Relaxed structures from a DFT study of interstitial Zn in BeO (P63mc)

They can include metastable forms and reference structures, such as a clean host or a free molecule. Learned potentials proposed many of the starting structures, and made any amorphous part.

A periodic cell (Be52O52Zn, charge +2), relaxed in DD-RSH-CAM:
105
Lattice="6.7271 6.991 0 -2.6908 9.3213 0 4.0363 2.3303 8.741" pbc="T T T"
Be 1.345 3.893 0.002
Be 0.007 6.198 0.03
Be 2.688 6.223 0.007
Be 5.374 6.244 0.002
Be 1.35 8.549 0.031
Be 4.027 8.562 0.005
Be 2.713 10.905 0.031
Be 5.382 10.889 0.002
Be 1.352 13.229 0.006
Be 4.041 13.226 0.009
Be -0.043 1.586 0.115
Be -1.343 8.534 0.103
Be 0.021 10.904 0.099
O 1.352 3.897 1.642
O 2.688 6.236 1.647
O 5.384 6.241 1.643
O 4.038 3.902 1.656
O 0.002 6.217 1.664
O -1.339 8.535 1.71
O 1.337 8.554 1.659
O 4.028 8.562 1.651
O 6.699 8.567 1.712
O 0.02 10.902 1.703
O 2.695 10.895 1.677
O 5.39 10.887 1.655
O 4.032 13.227 1.668
Be 4.044 10.106 2.142
Be 5.387 12.443 2.142
Be 2.689 3.129 2.191
Be 1.356 5.449 2.181
Be 4.034 5.469 2.167
Be 0.003 7.765 2.211
Be 2.686 7.783 2.184
Be 5.363 7.782 2.207
Be -1.347 10.114 2.206
Be 1.331 10.097 2.177
Be 6.754 10.108 2.167
Be 2.685 12.453 2.16
Be 4.027 14.8 2.174
O 2.678 3.125 3.822
O 1.345 5.451 3.839
O 4.031 5.48 3.809
O 2.685 7.8 3.841
O 1.315 10.09 3.824
O 4.053 10.129 3.827
O 6.763 10.095 3.817
O 5.375 12.417 3.829
O 4.031 14.811 3.823
O -0.005 7.766 3.86
O 5.372 7.787 3.853
O 8.074 7.782 3.854
O 2.708 12.437 3.88
Be 2.616 10.819 4.209
Be 5.473 10.832 4.175
Be 4.062 13.321 4.211
Be 3.957 3.955 4.33
Be 1.351 3.907 4.368
Be 2.681 6.248 4.36
Be 5.363 6.241 4.365
Be 1.333 8.542 4.374
Be 4.035 8.534 4.377
Be 6.732 8.539 4.371
Be -0.019 10.902 4.362
Be 6.753 13.222 4.377
Be 5.393 15.568 4.372
Be 4.067 11.647 5.475
O 3.765 4.057 5.922
O 2.812 10.804 5.923
O 4.178 13.156 5.923
O 5.385 6.192 6.025
O 2.651 6.285 6.021
O 4.044 8.514 6.036
O 1.341 8.58 6.03
O 6.717 8.56 6.027
O 9.434 8.585 6.024
O 5.313 10.919 6.003
O 7.985 10.903 6.023
O 6.759 13.244 6.037
O 5.391 15.559 6.029
Be 3.956 5.528 6.55
Be 9.308 10.151 6.548
Be 2.667 7.783 6.577
Be 5.391 7.751 6.567
Be 8.074 7.794 6.562
Be 1.29 10.076 6.574
Be 6.732 10.085 6.573
Be 8.079 12.46 6.57
Be 4.065 14.845 6.571
Be 6.742 14.796 6.577
Be 4.04 9.939 6.665
Be 5.533 12.524 6.668
Zn 2.477 12.573 6.721
O 4.034 5.44 8.209
O 6.732 5.429 8.195
O 2.689 7.785 8.224
O 5.385 7.769 8.206
O 8.074 7.786 8.202
O 4.033 10.097 8.236
O 6.71 10.113 8.199
O 9.417 10.126 8.203
O 8.071 12.447 8.22
O 5.393 12.452 8.239
O 6.735 14.782 8.223
O 8.089 17.123 8.201
O 2.693 12.441 8.508

A periodic cell (Be52O52Zn, charge +1, net moment 1 μB), relaxed in r2SCAN:
105
Lattice="6.7271 6.991 0 -2.6908 9.3213 0 4.0363 2.3303 8.741" pbc="T T T"
Be 1.356 3.88 0.004
Be 0.005 6.21 0.001
Be 0.017 10.856 0.007
O 5.453 5.888 1.469
O 3.802 8.747 1.48
O 4.012 3.854 1.647
O 0.004 6.204 1.65
O 2.668 6.203 1.591
O -1.346 8.53 1.645
O 1.306 8.54 1.645
O 6.924 8.635 1.579
O 2.667 10.928 1.648
O 5.398 10.85 1.647
O 4.081 13.137 1.647
O 1.365 3.905 1.654
O 0.034 10.862 1.656
Be 4.046 5.397 2.025
Zn 5.355 7.736 1.984
Be 2.658 7.793 2.031
Be 2.69 3.092 2.179
Be 1.343 5.435 2.161
Be -0.007 7.754 2.171
Be -1.29 10.089 2.176
Be 1.358 10.102 2.173
Be 6.766 10.116 2.175
Be 3.999 10.163 2.152
Be 2.69 12.441 2.173
Be 5.404 12.395 2.175
Be 4.081 14.671 2.151
Be 4.082 7.004 3.463
O 2.696 3.104 3.84
O 1.33 5.414 3.838
O 0.02 7.755 3.828
O 8.068 7.755 3.837
O 1.359 10.084 3.833
O 4.038 10.113 3.837
O 6.724 10.068 3.838
O 2.685 12.448 3.835
O 5.391 12.414 3.831
O 4.061 14.737 3.838
O 4.039 5.489 3.88
O 2.749 7.731 3.87
O 5.332 7.727 4.135
Be 1.338 3.852 4.374
Be 4.034 3.852 4.385
Be 1.327 8.55 4.372
Be 6.758 8.544 4.42
Be 0.006 10.865 4.368
Be 2.685 10.896 4.363
Be 5.397 10.882 4.369
Be 4.055 13.176 4.371
Be 6.709 13.197 4.366
Be 5.411 15.523 4.367
Be 2.557 6.128 4.489
Be 5.54 6.119 4.553
Be 4.041 8.713 4.551
O 4.037 3.878 6.022
O 2.689 6.205 6.047
O 1.355 8.528 5.999
O 6.743 8.542 6.042
O 9.428 8.537 6.014
O 2.703 10.878 6
O 5.382 10.867 6.013
O 8.076 10.871 6.02
O 4.049 13.193 6.015
O 6.727 13.204 6.006
O 5.387 15.521 6.011
O 5.412 6.166 6.105
O 4.017 8.572 6.104
Be 8.079 7.751 6.541
Be 1.37 10.088 6.527
Be 6.723 10.093 6.545
Be 2.706 12.419 6.547
Be 6.732 14.754 6.55
Be 2.692 3.096 6.557
Be 4.042 5.417 6.589
Be 2.679 7.768 6.597
Be 5.392 7.762 6.581
Be 4.035 10.128 6.599
Be 5.391 12.42 6.554
Be 8.054 12.429 6.56
Be 4.073 14.722 6.604
O 8.119 17.058 8.143
O 4.042 5.44 8.202
O 6.739 5.414 8.226
O 8.06 7.74 8.165
O 2.701 7.755 8.217
O 5.378 7.755 8.201
O 4.042 10.102 8.22
O 6.707 10.088 8.168
O 9.425 10.087 8.225
O 2.714 12.414 8.181
O 5.395 12.424 8.2
O 8.072 12.46 8.161
O 6.733 14.762 8.194
Be 9.448 8.455 8.637
Be 8.022 10.921 8.648
Be 4.096 3.899 8.697
Be 6.72 8.533 8.682
Be 2.696 10.867 8.73
Be 5.374 10.88 8.729
Be 6.727 13.218 8.735
Be 9.422 13.197 8.737
Be 5.386 15.514 8.729
Be 8.087 15.518 8.735

A periodic cell (Be52O52Zn, charge -1, net moment 1 μB), relaxed in r2SCAN:
105
Lattice="6.7271 6.991 0 -2.6908 9.3213 0 4.0363 2.3303 8.741" pbc="T T T"
Be 1.329 3.904 0.041
Be 2.676 6.247 0.027
Be 5.385 6.265 0.011
Be 1.311 8.574 0.027
Be 4.004 8.565 0.011
Be 2.672 10.913 0.03
Be 5.354 10.914 0.014
Be 4.013 13.249 0.004
Be 1.327 13.265 0.012
Be -0.078 1.634 0.149
Be -0.013 6.202 0.067
Be -1.364 8.604 0.052
Be -0.007 10.944 0.112
O 3.994 3.949 1.638
O 3.998 8.55 1.64
O 5.359 10.917 1.642
O 4.008 13.241 1.639
O 1.311 3.914 1.685
O -0.014 6.232 1.678
O 2.66 6.25 1.668
O 5.368 6.257 1.656
O -1.362 8.547 1.715
O 1.314 8.574 1.668
O 0.018 10.947 1.736
O 2.677 10.905 1.655
O 6.634 8.618 1.771
Be 4.027 10.105 2.143
Be 2.669 3.16 2.225
Be 1.324 5.464 2.219
Be 4.018 5.487 2.192
Be -0.028 7.792 2.228
Be 2.658 7.8 2.206
Be 5.334 7.794 2.237
Be -1.374 10.142 2.189
Be 1.325 10.133 2.209
Be 6.682 10.152 2.247
Be 2.644 12.485 2.164
Be 5.351 12.466 2.185
Be 4.014 14.785 2.219
O 4.057 10.035 3.725
O 2.572 12.501 3.747
O 2.629 3.159 3.849
O 4.001 5.507 3.827
O 1.296 10.114 3.817
O 5.406 12.458 3.788
O 4.004 14.799 3.825
O 1.326 5.465 3.861
O -0.029 7.792 3.869
O 2.656 7.795 3.857
O 5.357 7.775 3.871
O 8.044 7.814 3.852
O 6.684 10.143 3.878
Be 2.704 10.853 4.266
Be 5.29 10.926 4.324
Be 1.294 3.917 4.405
Be 3.97 3.95 4.356
Be 2.657 6.25 4.389
Be 5.375 6.218 4.382
Be 4.012 8.54 4.394
Be 1.314 8.573 4.405
Be 6.699 8.575 4.386
Be -0.017 10.921 4.364
Be 4.021 13.149 4.428
Be 6.7 13.233 4.399
Be 5.345 15.571 4.39
O 2.764 10.211 5.806
Be 3.767 11.401 5.824
O 4.415 13.564 5.929
O 3.761 4.107 5.958
O 5.394 6.203 6.047
O 2.634 6.268 6.041
O 6.718 8.578 6.05
O 9.456 8.617 6.022
O 5.423 15.699 6.045
O 4.104 8.359 6.071
O 1.261 8.487 6.05
O 5.282 10.851 6.056
O 7.979 10.894 6.056
O 6.763 13.201 6.058
Be 1.361 10.066 6.535
Be 2.635 3.172 6.561
Be 3.971 5.538 6.569
Be 5.43 7.711 6.595
Be 2.633 7.76 6.567
Be 8.108 7.864 6.569
Be 6.673 10.116 6.581
Be 8.055 12.448 6.581
Be 5.389 12.568 6.636
Be 6.683 14.776 6.57
Be 4.109 14.897 6.573
Be 4.004 9.769 6.711
Zn 2.602 12.614 6.733
O 4.008 5.485 8.237
O 6.717 5.492 8.242
O 2.667 7.799 8.225
O 8.07 7.836 8.223
O 6.687 10.127 8.226
O 9.397 10.15 8.229
O 8.051 12.454 8.236
O 6.694 14.791 8.23
O 8.073 17.133 8.207
O 5.383 7.777 8.25
O 4.018 10.064 8.276
O 5.36 12.469 8.262
O 2.629 12.551 8.661

A periodic cell (Be52O52Zn, charge -1, net moment 1 μB), relaxed in r2SCAN:
105
Lattice="6.7271 6.991 0 -2.6908 9.3213 0 4.0363 2.3303 8.741" pbc="T T T"
Be -0.014 1.506 0.017
Be 2.651 6.17 0.043
Be 5.357 6.164 0.001
Be -1.371 8.51 0.036
Be 1.335 8.506 0.036
Be -0.009 10.829 0.027
Be 2.663 10.851 0.025
Be 5.369 10.858 0.022
Be 1.299 13.175 0.017
Be 3.994 13.167 0.025
Be 1.325 3.786 0.13
Be -0.058 6.181 0.117
Be 4.057 8.539 0.064
O 5.362 6.146 1.63
O 6.718 8.494 1.649
O 1.359 3.784 1.736
O 4.011 3.834 1.669
O 2.706 6.199 1.699
O -1.373 8.499 1.668
O 1.327 8.504 1.676
O 4.035 8.528 1.67
O 0.002 10.817 1.671
O 2.661 10.837 1.66
O 5.37 10.853 1.651
O 4.002 13.151 1.67
O -0.064 6.202 1.751
Be 2.688 3.039 2.239
Be 1.337 5.401 2.186
Be 4.013 5.391 2.204
Be -0.024 7.74 2.237
Be 2.688 7.737 2.227
Be 5.365 7.697 2.173
Be -1.351 10.046 2.189
Be 1.338 10.044 2.218
Be 4.019 10.076 2.19
Be 6.718 10.064 2.177
Be 2.663 12.385 2.208
Be 5.35 12.391 2.235
Be 4.012 14.704 2.193
O 3.998 5.367 3.835
O 5.381 7.616 3.751
O 2.667 7.728 3.829
O 8.084 7.706 3.805
O 3.996 10.114 3.792
O 6.752 10.133 3.754
O 4.037 14.683 3.826
O 2.689 3.053 3.877
O 1.338 5.418 3.852
O -0.024 7.735 3.868
O 1.341 10.058 3.858
O 2.672 12.393 3.853
O 5.365 12.377 3.871
Be 6.735 8.551 4.278
Be 5.375 10.782 4.331
Be 4.024 3.835 4.395
Be 1.356 3.871 4.383
Be 5.363 6.115 4.354
Be 2.683 6.206 4.371
Be 1.339 8.503 4.402
Be 4.097 8.563 4.436
Be -0.007 10.825 4.41
Be 2.678 10.84 4.4
Be 4.03 13.146 4.392
Be 6.714 13.168 4.385
Be 5.35 15.499 4.374
O 7.266 8.934 5.814
Be 5.733 9.219 5.827
O 3.523 8.704 5.931
O 4.02 3.808 6.044
O 5.332 5.862 5.958
O 2.694 6.23 6.044
O 4.068 13.115 6.047
O 5.296 15.53 6.026
O 1.178 8.5 6.052
O 5.448 10.803 6.058
O 2.677 10.911 6.059
O 8.2 11.025 6.064
O 6.701 13.183 6.051
O 6.819 17.816 6.055
Be 8.092 7.794 6.54
Be 2.727 3.059 6.564
Be 3.984 5.331 6.566
Be 2.53 7.763 6.573
Be 3.912 10.038 6.643
Be 1.358 10.051 6.572
Be 2.685 12.406 6.579
Be 5.392 12.375 6.58
Be 8.096 12.497 6.589
Be 4.009 14.672 6.564
Be 6.623 14.743 6.571
Zn 5.249 7.6 6.716
Be 7.032 10.236 6.713
O 4.012 5.387 8.234
O 6.696 5.385 8.23
O 2.645 7.741 8.243
O 8.036 7.737 8.206
O 9.407 10.056 8.224
O 2.681 12.394 8.234
O 5.37 12.383 8.226
O 8.058 12.427 8.243
O 6.673 14.729 8.229
O 8.062 17.045 8.23
O 4.01 10.064 8.272
O 6.764 10.102 8.278
O 5.302 7.665 8.651

A periodic cell (Be52O52Zn, charge -3, net moment 1 μB), relaxed in r2SCAN:
105
Lattice="6.7271 6.991 0 -2.6908 9.3213 0 4.0363 2.3303 8.741" pbc="T T T"
Be 0.002 1.514 0.027
Be -0.061 6.16 0.012
Be 5.373 6.166 0.036
Be -0.005 10.82 0.031
Be 2.661 10.84 0.018
Be 5.361 10.848 0.035
Be 1.31 13.159 0.037
Be 1.353 3.813 0.09
Be 2.704 6.153 0.056
Be -1.366 8.503 0.062
Be 4.052 8.525 0.066
Be 3.981 13.153 0.062
O 1.307 8.526 1.619
O 2.661 10.842 1.637
O 1.37 3.787 1.702
O 4.02 3.827 1.683
O 2.732 6.136 1.653
O -0.019 6.179 1.721
O 5.363 6.152 1.662
O -1.385 8.514 1.7
O 4.029 8.515 1.665
O 6.717 8.488 1.656
O -0.01 10.821 1.678
O 5.409 10.821 1.653
O 3.995 13.166 1.717
Be 4.029 10.09 2.147
Be 2.695 3.037 2.237
Be 1.339 5.392 2.192
Be 4.023 5.384 2.217
Be 2.626 7.689 2.157
Be 5.352 7.707 2.194
Be -1.365 10.048 2.243
Be 1.339 10.031 2.215
Be 6.748 10.045 2.181
Be 2.675 12.375 2.233
Be 5.382 12.388 2.222
Be 4.022 14.714 2.23
Be -0.01 7.728 2.267
O 2.376 7.485 3.607
O 4.045 10.25 3.677
O 4.01 5.357 3.845
O 5.379 7.651 3.77
O 1.356 10.068 3.845
O 6.84 10.09 3.752
O 2.724 3.041 3.872
O 1.31 5.326 3.852
O -0.119 7.716 3.859
O 8.062 7.731 3.866
O 2.683 12.395 3.873
O 5.387 12.398 3.854
O 4.002 14.699 3.852
Be 2.634 6.162 4.315
Be 1.386 3.838 4.379
Be 4.052 3.826 4.405
Be 5.352 6.15 4.36
Be 6.614 8.611 4.411
Be 0.006 10.797 4.398
Be 2.718 10.802 4.42
Be 5.457 10.77 4.363
Be 4.053 13.144 4.386
Be 6.718 13.204 4.373
Be 5.36 15.5 4.388
Be 1.698 8.57 4.513
Be 4.416 8.865 4.48
O 3.109 8.736 5.25
Be 5.538 9.485 5.902
O 5.378 6.005 5.975
O 2.678 6.194 6
O 6.976 8.741 6.049
O 5.796 11.01 6.02
O 4.078 13.133 6.047
O 4.079 3.832 6.057
O 2.657 10.88 6.093
O 8.265 10.927 6.058
O 6.749 13.242 6.058
O 5.298 15.532 6.058
O 6.758 17.843 6.056
O 1.142 8.538 6.17
Be 2.642 7.787 6.454
Be 2.776 3.068 6.579
Be 4.013 5.385 6.556
Be 8.09 7.763 6.581
Be 3.73 9.583 6.575
Be 1.321 10.061 6.617
Be 2.733 12.367 6.597
Be 5.445 12.415 6.573
Be 8.1 12.468 6.56
Be 4.014 14.697 6.567
Be 6.637 14.751 6.602
Zn 4.876 7.737 6.685
Be 7.043 10.235 6.713
O 4.023 5.394 8.227
O 6.707 5.377 8.233
O 8.08 7.718 8.232
O 9.424 10.056 8.238
O 5.369 12.39 8.221
O 8.055 12.389 8.226
O 3.965 10.071 8.318
O 6.769 10.077 8.283
O 2.686 12.398 8.251
O 6.655 14.716 8.266
O 8.045 17.057 8.276
O 2.563 7.695 8.389
O 5.428 7.673 8.547
Be 5.324 10.82 8.733
